Relaxed structures: BaRuO3

In BaRuO3, one Ba atom in 6 (site 2 of 2) was replaced by Na or Bi. All runs used one cell of 30 atoms, in which the atoms and the lattice relaxed.

Na substituting for Ba (site 2 of 2) in BaRuO3 (R-3m), 1 in 6, relaxed in r2SCAN:
30
Lattice="-5.7317 0 0 -2.8658 -4.9638 0 2.8658 -1.6546 14.3302" pbc="T T T"
Ba -2.866 -4.964 0.058
Ru -2.866 -1.655 1.048
O -2.866 -3.173 2.302
O -4.181 -0.895 2.302
O -1.551 -0.895 2.302
Ba -5.732 -3.309 2.662
Ru -2.866 -1.655 3.594
O -5.732 -5.081 4.843
O -4.197 -2.423 4.843
O -1.534 -2.423 4.843
Na -2.866 -4.964 4.932
Ru -2.866 -1.655 6.084
Ba -5.732 -3.309 7.046
O -2.866 -3.297 7.167
O -4.289 -0.833 7.167
O -1.443 -0.833 7.167
Ru -2.866 -4.964 8.203
O -4.204 -4.191 9.467
O -1.528 -4.191 9.467
O 0 -1.545 9.467
Ba -2.866 -1.655 9.61
Ru -2.866 -4.964 10.73
Ba 0 -3.309 11.844
O -4.207 -5.738 11.994
O -1.525 -5.738 11.994
O -2.866 -3.415 11.994
Ru -2.866 -4.964 13.255
O -4.303 -4.134 14.3
O -1.429 -4.134 14.3
O 0 -1.66 14.3

Na substituting for Ba (site 2 of 2) in BaRuO3 (R-3m), 1 in 6, relaxed in PBEsol:
30
Lattice="-5.6753 0 0 -2.8377 -4.915 0 2.8377 -1.6383 14.3039" pbc="T T T"
Ba -2.838 -4.915 0.067
Ru -2.838 -1.638 1.05
O -2.838 -3.157 2.297
O -4.153 -0.879 2.297
O -1.522 -0.879 2.297
Ba -5.675 -3.277 2.663
Ru -2.838 -1.638 3.58
O -5.675 -5.025 4.835
O -4.162 -2.403 4.835
O -1.514 -2.403 4.835
Na -2.838 -4.915 4.856
Ru -2.838 -1.638 6.081
Ba -5.675 -3.277 7.014
O -2.838 -3.261 7.163
O -4.243 -0.827 7.163
O -1.432 -0.827 7.163
Ru -2.838 -4.915 8.19
O -4.169 -4.146 9.453
O -1.507 -4.146 9.453
O 0 -1.537 9.453
Ba -2.838 -1.638 9.58
Ru -2.838 -4.915 10.715
Ba 0 -3.277 11.835
O -4.172 -5.686 11.977
O -1.503 -5.686 11.977
O -2.838 -3.374 11.977
Ru -2.838 -4.915 13.234
O -1.413 -4.092 14.275
O 1.413 -4.092 14.275
O 0 -1.646 14.275

Na substituting for Ba (site 2 of 2) in BaRuO3 (R-3m), 1 in 6, relaxed in HISS (doubtful: the cells may differ in a second way, such as a distortion that only some of them made, so their differences needn't come from the stated change):
30
Lattice="-5.7039 0 0 -2.8519 -4.9397 0 2.8519 -1.6466 14.211" pbc="T T T"
Ru -2.852 -1.647 1.001
O -2.852 -3.094 2.262
O -4.106 -0.923 2.262
O -1.598 -0.923 2.262
Ba -5.704 -3.293 2.631
Ru -2.852 -1.647 3.63
O -5.704 -5.038 4.817
O -4.193 -2.421 4.817
O -1.511 -2.421 4.817
Na -2.852 -4.94 4.881
Ru -2.852 -1.647 6
Ba -5.704 -3.293 6.936
O -2.852 -3.29 7.119
O -1.429 -0.825 7.119
O 1.429 -0.825 7.119
Ru -2.852 -4.94 8.085
O -4.117 -4.209 9.372
O -1.587 -4.209 9.372
O 0 -1.461 9.372
Ba -2.852 -1.647 9.581
Ru -2.852 -4.94 10.73
Ba 0 -3.293 11.746
O -4.216 -5.727 11.915
O -1.488 -5.727 11.915
O -2.852 -3.365 11.915
Ru -2.852 -4.94 13.105
O -1.416 -4.11 14.207
O 1.416 -4.11 14.207
O 0 -1.658 14.207
Ba -2.852 -1.647 14.188

Bi substituting for Ba (site 2 of 2) in BaRuO3 (R-3m), 1 in 6, relaxed in r2SCAN:
30
Lattice="-5.758 -0.01 -0.0268 -2.8877 -5.0017 0 2.9443 -1.6999 14.4055" pbc="T T T"
O -5.967 -4.892 0.026
O -4.525 -2.393 0.026
Ba -3.035 -4.919 0.059
Ru -3.043 -1.58 1.067
O -3.027 -3.161 2.264
O -1.666 -0.803 2.264
O -4.292 -0.859 2.403
Ba -5.865 -3.285 2.526
Ru -2.886 -1.67 3.565
O -1.483 -2.481 4.729
O -5.478 -5.115 4.905
O -4.087 -2.705 4.905
Bi -3.242 -4.8 5.056
Ru -2.72 -1.766 6.082
O -2.693 -3.637 6.914
O -1.087 -0.854 6.914
Ba -5.662 -3.403 7.283
O -4.012 -1.021 7.338
Ru -2.636 -5.149 8.285
O -4.075 -4.318 9.366
O -1.414 -4.27 9.61
O 0.101 -1.646 9.61
Ba -2.814 -1.712 9.833
Ru -2.846 -5.028 10.798
O -4.264 -5.758 12.016
O -2.923 -3.435 12.016
Ba -0.031 -3.319 11.978
O -1.567 -5.767 12.145
Ru -2.97 -4.956 13.318
O 1.29 -4.082 14.304

Bi substituting for Ba (site 2 of 2) in BaRuO3 (R-3m), 1 in 6, relaxed in PBEsol:
30
Lattice="-5.6989 -0.0075 -0.0339 -2.856 -4.9467 0 2.9328 -1.6932 14.3644" pbc="T T T"
Ba -3.06 -4.831 0.046
O -5.994 -4.779 0.062
O -4.572 -2.316 0.062
Ru -3.071 -1.527 1.068
O -3.016 -3.118 2.239
O -1.666 -0.779 2.239
Ba -5.811 -3.243 2.493
O -4.283 -0.828 2.454
Ru -2.853 -1.653 3.56
O -1.423 -2.478 4.679
O -5.385 -5.084 4.908
O -4.004 -2.692 4.908
Bi -3.127 -4.793 4.989
Ru -2.621 -1.787 6.072
O -2.567 -3.649 6.872
O -0.982 -0.902 6.872
Ba -5.526 -3.407 7.247
O -3.884 -1.058 7.352
Ru -2.55 -5.126 8.251
O -3.999 -4.289 9.303
O -1.359 -4.244 9.593
O 0.138 -1.651 9.593
Ba -2.761 -1.706 9.805
Ru -2.805 -4.978 10.763
Ba -0.048 -3.272 11.939
O -4.239 -5.692 11.961
O -2.904 -3.38 11.961
O -1.561 -5.697 12.148
Ru -2.98 -4.878 13.278
O 1.2 -3.993 14.206

Bi substituting for Ba (site 2 of 2) in BaRuO3 (R-3m), 1 in 6, relaxed in HISS (doubtful: the cells may differ in a second way, such as a distortion that only some of them made, so their differences needn't come from the stated change):
30
Lattice="-5.7311 -0.029 -0.0284 -2.8907 -5.0069 0 2.9294 -1.6913 14.2964" pbc="T T T"
O -5.964 -4.874 0.038
Ba -3.036 -4.925 0.049
O -4.544 -2.415 0.038
Ru -3.032 -1.59 1.091
O -3.058 -3.17 2.238
O -1.676 -0.777 2.238
O -4.279 -0.87 2.318
Ba -5.847 -3.302 2.524
Ru -2.878 -1.679 3.501
O -1.506 -2.471 4.692
O -5.474 -5.161 4.878
O -4.051 -2.696 4.878
Bi -3.271 -4.79 5.046
Ru -2.693 -1.786 6.036
O -2.668 -3.655 6.839
O -1.061 -0.873 6.839
Ba -5.648 -3.417 7.291
O -3.904 -1.087 7.32
Ru -2.651 -5.147 8.255
O -4.085 -4.32 9.324
O -1.441 -4.19 9.504
O 0.016 -1.667 9.504
Ba -2.811 -1.717 9.799
Ru -2.814 -5.054 10.62
Ba -0.011 -3.334 11.832
O -4.164 -5.739 11.941
O -2.895 -3.541 11.941
O -1.571 -5.771 11.994
Ru -2.929 -4.987 13.264
O 1.183 -4.023 14.221

Bi substituting for Ba (site 2 of 2) in BaRuO3 (R-3m), 1 in 6, relaxed in HSE06 (doubtful: the cells may differ in a second way, such as a distortion that only some of them made, so their differences needn't come from the stated change):
30
Lattice="-5.7477 -0.0095 -0.0722 -2.8821 -4.9919 0 3.0528 -1.7625 14.3955" pbc="T T T"
Ba -3.023 -4.913 0.037
O -1.599 -2.407 0.008
Ru -3.022 -1.586 1.094
O -3.144 -3.158 2.265
O -4.293 -0.852 2.322
O -1.722 -0.693 2.265
Ba -5.89 -3.258 2.412
Ru -2.902 -1.655 3.49
O -1.52 -2.452 4.678
O -5.464 -5.148 4.906
O -4.04 -2.681 4.906
Bi -3.271 -4.77 4.99
Ru -2.66 -1.794 6.099
O -2.634 -3.678 6.866
O -1.016 -0.875 6.866
O -3.957 -1.046 7.239
Ba -5.581 -3.436 7.324
Ru -2.509 -5.21 8.187
O -3.9 -4.407 9.291
O -1.337 -4.362 9.566
O 0.225 -1.656 9.566
Ba -2.706 -1.768 9.884
Ru -2.735 -5.079 10.822
O -4.181 -5.761 12.009
O -2.868 -3.486 12.009
Ba 0.077 -3.375 12.047
O -1.413 -5.842 12.08
Ru -2.828 -5.026 13.239
O -2.808 -6.685 14.356
O -1.381 -4.213 14.356
